Crystal record: C5H12Te4 (I-4)

This crystal was modelled from C5H12O4 (I-4) by replacing O by Te.

r2SCAN+rVV10: meta-GGA DFT (our DFT code), gave the structure
HSE06: hybrid DFT (our DFT code), at the r2SCAN+rVV10 geometry
rVV10: plane-wave DFT (our DFT code), relaxed for itself
DD-RSH-CAM: dielectric-dependent hybrid DFT (VASP), at the r2SCAN+rVV10 geometry

Computing times, on virtual CPUs of a shared AMD EPYC server
Method | k-points | One run
r2SCAN+rVV10 (our DFT code) | 4×4×4 | 62 s on 1 CPU
r2SCAN+rVV10 (VASP) | 4×4×4 | not given
rVV10 (our DFT code) | 4×4×4 | 36 s on 1 CPU
SCAN (VASP) | 4×4×4 | not given
v2-sregTM (VASP) | 4×4×4 | not given
DD-RSH-CAM (VASP) | 3×3×3 | not given
HSE06 (our DFT code) | 3×3×3 | 66 s on 2 CPUs
HSE06+BSE (VASP) | 5×5×5 | not given
One run is the wall time to compute the 21-atom cell from scratch, at fixed geometry with those k-points, plus any analysis of its bands, orbitals and charges, which differs between methods. One run of DD-RSH-CAM (VASP) leaves out the run for its permittivity. Semilocal runs correct the energies, forces and stresses of HSE06 (our DFT code) for a coarse k-mesh, and a single run's time leaves them out. The time of a method with +BSE in its name includes its semilocal bands and screening, but not the run whose gap it borrows.

An atom moved by 0.8 Å as the cell relaxed, so its bonds may not be those that it was built with. The cell's proportions changed by 41% as it relaxed. Spin-orbit coupling is left out of the properties listed below, though the crystal holds Te. The formation energy's elemental references include diamond-cubic C. DD-RSH-CAM is a range-separated dielectric-dependent hybrid on PBE, with full exact exchange at short range and a share 1/ε∞ at long range. Its range is here the published mean, and isn't fitted. By the cell's electronic permittivity in r2SCAN, 1/ε∞ is 27.0%. The HSE06 k-mesh is coarse, which can put its gap about 0.05 eV off.

Tetragonal, I-4 (No. 82), with a = 8.651 Å, c = 8.140 Å
H 8g (0.246, 0.174, 0.468), 8g (0.031, 0.170, 0.805), 8g (0.082, 0.155, 0.191)
C 8g (0.126, 0.061, 0.115), 2a (0, 0, 0)
Te 8g (0.152, 0.667, 0.001)

At 0 K, rVV10 finds no imaginary vibration at the zone centre. In r2SCAN+rVV10 it is unstable against its elements.

Property | Method and value
Band gap (eV) | r2SCAN+rVV10 gives 2.57, HSE06 gives 3.27, rVV10 gives 2.13, DD-RSH-CAM gives 4.28
Formation energy (eV/atom) | r2SCAN+rVV10 gives 0.077, rVV10 gives 0.080
Volume per atom (Å³) | r2SCAN+rVV10 gives 14.50, rVV10 gives 14.31
Bulk modulus (GPa) | rVV10 gives 13
Harmonic-mean electron mass (m_e) | r2SCAN+rVV10 gives 1.031, HSE06 gives 0.946, rVV10 gives 0.771
Shear modulus (GPa) | rVV10 gives 3
Highest TO phonon at Γ (cm⁻¹) | rVV10 gives 3028

In r2SCAN+rVV10 the valence edge is mainly Te p. Excitons were added by the Bethe-Salpeter equation (HSE06+BSE, in VASP), on r2SCAN bands moved rigidly to the gap of HSE06. In tests, such excitons' binding energies lay 10 to 90% above those of published calculations. The ions are held still. In a polar crystal their screening weakens the real binding, at times severalfold if it is well under 1 eV. In HSE06+BSE, the lowest direct exciton's binding energy is 1.04 eV. The binding energy counts from the smallest direct gap, and that exciton is dark or weak.